Relaxed structures: CuInTe2

The amount of Mn in CuInTe2 was varied, by putting it in place of one In atom in cells of 40 and 16 atoms. In each cell the atoms and the lattice relaxed.

Mn substituting for In in CuInTe2 (I-42d), 10% Mn, spin-polarized, relaxed in r2SCAN (our DFT code):
{"group": "I-4", "cell": {"a": 13.902, "c": 12.435}, "sites": [["Cu", "2b", 0, 0, 0.5], ["Cu", "2d", 0, 0.5, 0.75], ["Cu", "8g", 0.1004, 0.2015, 0.2513], ["Cu", "8g", 0.101, 0.6985, 0.0018], ["In", "2a", 0, 0, 0], ["In", "8g", 0.0967, 0.699, 0.4971], ["In", "8g", 0.1001, 0.2006, 0.7496], ["Mn", "2c", 0, 0.5, 0.25], ["Te", "8g", 0.0363, 0.3569, 0.8759], ["Te", "8g", 0.0431, 0.8362, 0.1256], ["Te", "8g", 0.0572, 0.863, 0.6247], ["Te", "8g", 0.0623, 0.3482, 0.3699], ["Te", "8g", 0.2364, 0.7571, 0.8759]]}

Mn substituting for In in CuInTe2 (I-42d), 10% Mn, spin-polarized, relaxed in PBEsol (our DFT code):
{"group": "I-4", "cell": {"a": 13.771, "c": 12.308}, "sites": [["Cu", "2b", 0, 0, 0.5], ["Cu", "2d", 0, 0.5, 0.75], ["Cu", "8g", 0.1007, 0.6978, 0.0035], ["Cu", "8g", 0.1015, 0.2018, 0.2511], ["In", "2a", 0, 0, 0], ["In", "8g", 0.0965, 0.6986, 0.496], ["In", "8g", 0.0993, 0.2007, 0.7498], ["Mn", "2c", 0, 0.5, 0.25], ["Te", "8g", 0.0348, 0.3578, 0.8765], ["Te", "8g", 0.0421, 0.835, 0.1262], ["Te", "8g", 0.0585, 0.864, 0.624], ["Te", "8g", 0.0628, 0.3504, 0.3661], ["Te", "8g", 0.2347, 0.7567, 0.8767]]}

Mn substituting for In in CuInTe2 (I-42d), 25% Mn, spin-polarized, relaxed in r2SCAN (our DFT code):
16
Lattice="-3.0947 -3.0984 -6.186 -3.0947 -3.0984 6.186 -6.1877 6.195 0" pbc="T T T"
Te -4.437 -1.54 -4.649
Te -7.906 1.604 -4.582
In -6.189 -3.099 -3.086
Cu -3.094 0 -3.061
Te -1.488 -1.389 -1.608
Te -4.7 1.388 -1.608
Te -7.743 -1.334 -1.534
Te -10.823 1.332 -1.534
Cu -6.176 0.031 0.003
In -9.216 3.096 -0.002
In -3.161 3.098 -0.002
Cu -6.201 6.163 0.003
Te -4.847 -1.56 1.537
Te -7.565 1.492 1.604
Mn -9.283 -0.001 3.082
Cu -6.188 3.097 3.063

Mn substituting for In in CuInTe2 (I-42d), 25% Mn, spin-polarized, relaxed in PBEsol (our DFT code):
16
Lattice="-3.0646 -3.0683 -6.0932 -3.0646 -3.0683 6.0932 -6.1277 6.1351 0" pbc="T T T"
Te -4.375 -1.525 -4.585
Te -7.823 1.617 -4.477
In -6.129 -3.069 -3.039
Cu -3.064 0 -3.01
Te -1.444 -1.385 -1.612
Te -4.685 1.385 -1.612
Te -7.668 -1.296 -1.511
Te -10.717 1.294 -1.511
Cu -6.118 0.042 0.003
In -9.121 3.059 -0.002
In -3.135 3.076 -0.002
Cu -6.138 6.093 0.003
Te -4.818 -1.544 1.508
Te -7.497 1.449 1.616
Mn -9.193 -0.001 3.034
Cu -6.128 3.067 3.011

Mn substituting for In in CuInTe2 (I-42d), 25% Mn, spin-polarized, relaxed in HSE06 (VASP):
16
Lattice="-3.0961 -3.1022 -6.251 -3.0961 -3.1022 6.251 -6.1863 6.1985 0" pbc="T T T"
Te -4.465 -1.543 -4.691
Te -7.895 1.587 -4.654
In -6.191 -3.104 -3.114
Cu -3.095 -0.001 -3.1
Te -1.508 -1.398 -1.605
Te -4.681 1.395 -1.605
Te -7.746 -1.369 -1.55
Te -10.822 1.36 -1.55
Cu -6.173 0.02 0.001
In -9.22 3.1 0
In -3.156 3.095 0
Cu -6.203 6.176 0.001
Te -4.82 -1.562 1.561
Te -7.577 1.507 1.597
Mn -9.284 -0.004 3.111
Cu -6.188 3.098 3.096
